Relaxed structures: Ti4AuAsN2

In Ti4AuAsN2, every N atom was replaced by C, O or P. Each began in the structure of Ti4AuAsN2, and the atoms and the lattice relaxed within its symmetry.

Ti4AuAsN2 (P-6m2), relaxed in PBEsol (VASP):
{"group": "P-6m2", "cell": {"a": 3.069, "c": 12.548}, "sites": [["As", "1b", 0, 0, 0.5], ["Au", "1e", "2/3", "1/3", 0], ["N", "2h", "1/3", "2/3", 0.2609], ["Ti", "2g", 0, 0, 0.1756], ["Ti", "2i", "2/3", "1/3", 0.3516]]}

Ti4AuAsN2 (P-6m2), relaxed in MS1 (VASP):
{"group": "P-6m2", "cell": {"a": 3.102, "c": 12.543}, "sites": [["As", "1b", 0, 0, 0.5], ["Au", "1e", "2/3", "1/3", 0], ["N", "2h", "1/3", "2/3", 0.2589], ["Ti", "2g", 0, 0, 0.1717], ["Ti", "2i", "2/3", "1/3", 0.3515]]}

Ti4AuAsC2 (P-6m2), relaxed in PBEsol (VASP):
{"group": "P-6m2", "cell": {"a": 3.086, "c": 12.831}, "sites": [["As", "1b", 0, 0, 0.5], ["Au", "1e", "2/3", "1/3", 0], ["C", "2h", "1/3", "2/3", 0.2596], ["Ti", "2g", 0, 0, 0.1714], ["Ti", "2i", "2/3", "1/3", 0.3496]]}

Ti4AuAsC2 (P-6m2), relaxed in MS1 (VASP):
{"group": "P-6m2", "cell": {"a": 3.123, "c": 12.786}, "sites": [["As", "1b", 0, 0, 0.5], ["Au", "1e", "2/3", "1/3", 0], ["C", "2h", "1/3", "2/3", 0.26], ["Ti", "2g", 0, 0, 0.1696], ["Ti", "2i", "2/3", "1/3", 0.3516]]}

Ti4AuAsO2 (P-6m2), relaxed in r2SCAN (VASP):
{"group": "P-6m2", "cell": {"a": 3.191, "c": 12.075}, "sites": [["As", "1b", 0, 0, 0.5], ["Au", "1e", "2/3", "1/3", 0], ["O", "2h", "1/3", "2/3", 0.2586], ["Ti", "2g", 0, 0, 0.1732], ["Ti", "2i", "2/3", "1/3", 0.3504]]}

Ti4AuAsO2 (P-6m2), relaxed in PBEsol (VASP):
{"group": "P-6m2", "cell": {"a": 3.147, "c": 12.079}, "sites": [["As", "1b", 0, 0, 0.5], ["Au", "1e", "2/3", "1/3", 0], ["O", "2h", "1/3", "2/3", 0.2583], ["Ti", "2g", 0, 0, 0.1736], ["Ti", "2i", "2/3", "1/3", 0.3485]]}

Ti4AuAsO2 (P-6m2), relaxed in MS1 (VASP):
{"group": "P-6m2", "cell": {"a": 3.176, "c": 12.151}, "sites": [["As", "1b", 0, 0, 0.5], ["Au", "1e", "2/3", "1/3", 0], ["O", "2h", "1/3", "2/3", 0.2563], ["Ti", "2g", 0, 0, 0.1702], ["Ti", "2i", "2/3", "1/3", 0.3493]]}

Ti4AuAsP2 (P-6m2), relaxed in PBEsol (VASP):
{"group": "P-6m2", "cell": {"a": 3.454, "c": 12.517}, "sites": [["As", "1b", 0, 0, 0.5], ["Au", "1e", "2/3", "1/3", 0], ["P", "2h", "1/3", "2/3", 0.2579], ["Ti", "2g", 0, 0, 0.1532], ["Ti", "2i", "2/3", "1/3", 0.3678]]}

Ti4AuAsP2 (P-6m2), relaxed in MS1 (VASP):
{"group": "P-6m2", "cell": {"a": 3.481, "c": 12.648}, "sites": [["As", "1b", 0, 0, 0.5], ["Au", "1e", "2/3", "1/3", 0], ["P", "2h", "1/3", "2/3", 0.2569], ["Ti", "2g", 0, 0, 0.1502], ["Ti", "2i", "2/3", "1/3", 0.3682]]}

Ti4AuAsC2 (P-6m2), held on the lattice of Ti4AuAsN2, relaxed in r2SCAN (VASP):
{"group": "P-6m2", "cell": {"a": 3.111, "c": 12.538}, "sites": [["As", "1b", 0, 0, 0.5], ["Au", "1e", "2/3", "1/3", 0], ["C", "2h", "1/3", "2/3", 0.2607], ["Ti", "2g", 0, 0, 0.1704], ["Ti", "2i", "2/3", "1/3", 0.3525]]}

Ti4AuAsC2 (P-6m2), held on the lattice of Ti4AuAsN2, relaxed in PBEsol (VASP):
{"group": "P-6m2", "cell": {"a": 3.069, "c": 12.547}, "sites": [["As", "1b", 0, 0, 0.5], ["Au", "1e", "2/3", "1/3", 0], ["C", "2h", "1/3", "2/3", 0.2594], ["Ti", "2g", 0, 0, 0.1701], ["Ti", "2i", "2/3", "1/3", 0.3506]]}

Ti4AuAsC2 (P-6m2), held on the lattice of Ti4AuAsN2, relaxed in MS1 (VASP):
{"group": "P-6m2", "cell": {"a": 3.101, "c": 12.549}, "sites": [["As", "1b", 0, 0, 0.5], ["Au", "1e", "2/3", "1/3", 0], ["C", "2h", "1/3", "2/3", 0.2594], ["Ti", "2g", 0, 0, 0.1683], ["Ti", "2i", "2/3", "1/3", 0.3515]]}
